Magnetic moments of V4FeAl (P4/mcc)

The starting structure is that of Nb4FeSi (P4/mcc), with Nb replaced by V, and Si replaced by Al.

Method
VASP relaxed the atoms and the lattice in PBE, with PBE PAW potentials (Al, V_pv, Fe_pv), a 520 eV cutoff, Gaussian smearing of 0.1 eV and 5×5×6 k-points along the computed cell's own vectors. The spins are collinear and spin–orbit coupling is left out, so no moment has an orbital part. An atom's moment is the part within a sphere round it, so the atoms' moments needn't add up to the cell's.

Computing times, on virtual CPUs of a shared server
Method | k-points | Work | Runs | Total CPU time
PBE (VASP) | 5×5×6 | 1 cell of 12 atoms, relaxed | 7 | 4.9 h
A total includes any relaxation, mostly from another method's geometry, and further runs for band edges, spin states, other properties or references, whose cells and meshes can differ.

The PBE formation energy is against the pure elements, each relaxed by the same method, and has no fitted corrections. In a test on known compounds, such values lay typically 0.05 eV per atom from measured enthalpies, and over 0.18 in one case of ten.

Structure
The crystal is tetragonal, P4/mcc (No. 124), with a = 5.813 Å, c = 4.900 Å. These and the sites are of the conventional cell, and the computed one has 12 atoms.

Element | Site | Position | Spin moment in PBE (μB)
Al | 2c | 1/2, 1/2, 1/4 | 0.00
V | 8m | 0.1344, 0.3290, 0 | 0.00
Fe | 2a | 0, 0, 1/4 | 0.00

Results
Net spin moment of the 12-atom cell: PBE gives 0.00 μB
Formation energy: PBE gives 0.025 eV/atom
Volume: PBE gives 13.80 Å³ per atom

In PBE the state given has no atom with a moment of 0.1 μB or more, and no gap or one of under 0.1 eV. Its spins started with sizes of 2.5 μB on V and 3 μB on Fe. The crystal was first relaxed from a start with parallel spins, and two other patterns of signs were then tried at that geometry. Both ended with much the same moments as the first. An order that wasn't tried may lie lower. The relaxation kept the symmetry of the atoms and their starting spins. Any distortions of under 0.02 Å were then averaged out.

As the formation energy is positive, the crystal is unstable against its elements in this method.